Relaxed structures: Li3AlH6

In Li3AlH6, one Al atom in 4 (site 2 of 2) was replaced by Si, Ge or Hg. All runs used one cell of 40 atoms, in which the atoms and the lattice relaxed.

Li3AlH6 (R-3), relaxed in r2SCAN (VASP):
{"group": "R-3", "cell": {"a": 7.96, "c": 9.373}, "sites": [["Al", "3a", 0, 0, 0], ["Al", "3b", 0, 0, 0.5], ["H", "18f", 0.0231, 0.1831, 0.888], ["H", "18f", 0.0266, 0.1954, 0.4002], ["Li", "18f", 0.0424, 0.268, 0.2071]]}

Li3AlH6 (R-3), relaxed in PBEsol (GPAW):
{"group": "R-3", "cell": {"a": 7.981, "c": 9.399}, "sites": [["Al", "3a", 0, 0, 0], ["Al", "3b", 0, 0, 0.5], ["H", "18f", 0.0233, 0.1843, 0.8873], ["H", "18f", 0.0235, 0.1955, 0.3998], ["Li", "18f", 0.0437, 0.2689, 0.2068]]}

Si substituting for Al (site 2 of 2) in Li3AlH6 (R-3), 1 in 4, relaxed in r2SCAN (VASP):
{"group": "R-3", "cell": {"a": 7.922, "c": 19.001}, "sites": [["Al", "3b", 0, 0, 0.5], ["Al", "6c", 0, 0, 0.25], ["H", "18f", 0.0219, 0.1742, 0.0529], ["H", "18f", 0.0247, 0.1957, 0.2998], ["H", "18f", 0.0272, 0.1853, 0.5558], ["H", "18f", 0.0273, 0.2005, 0.7975], ["Li", "18f", 0.0427, 0.2695, 0.8927], ["Li", "18f", 0.047, 0.2671, 0.3954], ["Si", "3a", 0, 0, 0]]}

Si substituting for Al (site 2 of 2) in Li3AlH6 (R-3), 1 in 4, relaxed in PBEsol (GPAW):
{"group": "R-3", "cell": {"a": 7.941, "c": 19.049}, "sites": [["Al", "3b", 0, 0, 0.5], ["Al", "6c", 0, 0, 0.25], ["H", "18f", 0.0213, 0.1959, 0.3], ["H", "18f", 0.0219, 0.1757, 0.0531], ["H", "18f", 0.0242, 0.2009, 0.7977], ["H", "18f", 0.0279, 0.1867, 0.5561], ["Li", "18f", 0.043, 0.2692, 0.8933], ["Li", "18f", 0.0474, 0.2677, 0.3962], ["Si", "3a", 0, 0, 0]]}

Ge substituting for Al (site 2 of 2) in Li3AlH6 (R-3), 1 in 4, spin-polarized, relaxed in r2SCAN (VASP):
{"group": "R-3", "cell": {"a": 8.011, "c": 18.994}, "sites": [["Al", "3b", 0, 0, 0.5], ["Al", "6c", 0, 0, 0.2508], ["Ge", "3a", 0, 0, 0], ["H", "18f", 0.0215, 0.182, 0.5552], ["H", "18f", 0.024, 0.1855, 0.058], ["H", "18f", 0.0266, 0.1949, 0.3001], ["H", "18f", 0.0276, 0.1951, 0.7987], ["Li", "18f", 0.0441, 0.2737, 0.8932], ["Li", "18f", 0.0474, 0.2692, 0.3972]]}

Ge substituting for Al (site 2 of 2) in Li3AlH6 (R-3), 1 in 4, spin-polarized, relaxed in PBEsol (GPAW) (doubtful):
{"group": "R-3", "cell": {"a": 8.013, "c": 19.044}, "sites": [["Al", "3b", 0, 0, 0.5], ["Al", "6c", 0, 0, 0.2504], ["Ge", "3a", 0, 0, 0], ["H", "18f", 0.0225, 0.1855, 0.0582], ["H", "18f", 0.0227, 0.1952, 0.3002], ["H", "18f", 0.0239, 0.1967, 0.7986], ["H", "18f", 0.0241, 0.1842, 0.5558], ["Li", "18f", 0.0442, 0.2734, 0.8935], ["Li", "18f", 0.0475, 0.2682, 0.3968]]}

Hg substituting for Al (site 2 of 2) in Li3AlH6 (R-3), 1 in 4, spin-polarized, relaxed in r2SCAN (VASP):
{"group": "R-3", "cell": {"a": 8.104, "c": 18.774}, "sites": [["Al", "3b", 0, 0, 0.5], ["Al", "6c", 0, 0, 0.25], ["H", "18f", 0.0196, 0.1798, 0.5555], ["H", "18f", 0.0259, 0.1962, 0.0638], ["H", "18f", 0.0285, 0.1931, 0.7998], ["H", "18f", 0.0292, 0.194, 0.3], ["Hg", "3a", 0, 0, 0], ["Li", "18f", 0.0437, 0.2753, 0.8946], ["Li", "18f", 0.0487, 0.2697, 0.3973]]}

Hg substituting for Al (site 2 of 2) in Li3AlH6 (R-3), 1 in 4, spin-polarized, relaxed in PBEsol (GPAW):
{"group": "R-3", "cell": {"a": 8.115, "c": 18.77}, "sites": [["Al", "3b", 0, 0, 0.5], ["Al", "6c", 0, 0, 0.2499], ["H", "18f", 0.0236, 0.1829, 0.556], ["H", "18f", 0.025, 0.1936, 0.8], ["H", "18f", 0.0258, 0.1943, 0.3002], ["H", "18f", 0.0268, 0.197, 0.064], ["Hg", "3a", 0, 0, 0], ["Li", "18f", 0.0453, 0.2747, 0.8952], ["Li", "18f", 0.0501, 0.2696, 0.3976]]}
